Orthorhombic Hf5Ni9As7 from first principles

The starting structure is that of Hf5Pd9P7 (Amm2), with Pd replaced by Ni, and P replaced by As.

Method
VASP relaxed the atoms and the lattice in PBE, with PBE PAW potentials (Ni_pv, As, Hf_pv), a 520 eV cutoff, Gaussian smearing of 0.1 eV and 7×4×4 k-points along the computed cell's own vectors. The spins are collinear and spin–orbit coupling is left out, so no moment has an orbital part. An atom's moment is the part within a sphere round it, so the atoms' moments needn't add up to the cell's.

Computing times, on virtual CPUs of a shared server
Method | k-points | Work | Runs | Total CPU time
PBE (VASP) | 7×4×4 | 1 cell of 21 atoms, relaxed | 6 | 18 h
A total includes any relaxation, mostly from another method's geometry, and further runs for band edges, spin states, other properties or references, whose cells and meshes can differ.

The PBE formation energy is against the pure elements, each relaxed by the same method, and has no fitted corrections. In a test on known compounds, such values lay typically 0.05 eV per atom from measured enthalpies, and over 0.18 in one case of ten. It doesn't show whether the crystal is stable against other compounds.

Structure
The crystal is orthorhombic, Amm2 (No. 38), with a = 3.832 Å, b = 25.348 Å, c = 6.351 Å. These and the sites are of the conventional cell, and the computed one has 21 atoms.

Element | Site | Position | Spin moment in PBE (μB)
Ni | 4e | 1/2, 0.4460, 0.2830 | 0.00
Ni | 4e | 1/2, 0.1619, 0.2620 | 0.00
Ni | 4d | 0, 0.3018, 0.4883 | 0.00
Ni | 2b | 1/2, 0, 0.1613 | 0.00
Ni | 4d | 0, 0.3621, 0.1378 | 0.00
As | 4e | 1/2, 0.3564, 0.3807 | 0.00
As | 4e | 1/2, 0.0746, 0.4186 | 0.00
As | 4d | 0, 0.2088, 0.3712 | 0.00
As | 2a | 0, 0, 0.9137 | 0.00
Hf | 4e | 1/2, 0.2695, 0.1582 | 0.00
Hf | 2a | 0, 0, 0.4976 | 0.00
Hf | 4d | 0, 0.0916, 0.1171 | 0.00

Results
Net spin moment of the 21-atom cell: PBE gives 0.00 μB
Formation energy: PBE gives −0.637 eV/atom
Volume: PBE gives 14.69 Å³ per atom

In PBE the state given has no atom with a moment of 0.1 μB or more, and no gap or one of under 0.1 eV. Its spins started with sizes of 1.5 μB on Ni. The crystal was first relaxed from a start with parallel spins, and two other patterns of signs were then tried at that geometry. Both ended with much the same moments as the first. An order that wasn't tried may lie lower. The relaxation kept the symmetry of the atoms and their starting spins. Any distortions of under 0.02 Å were then averaged out.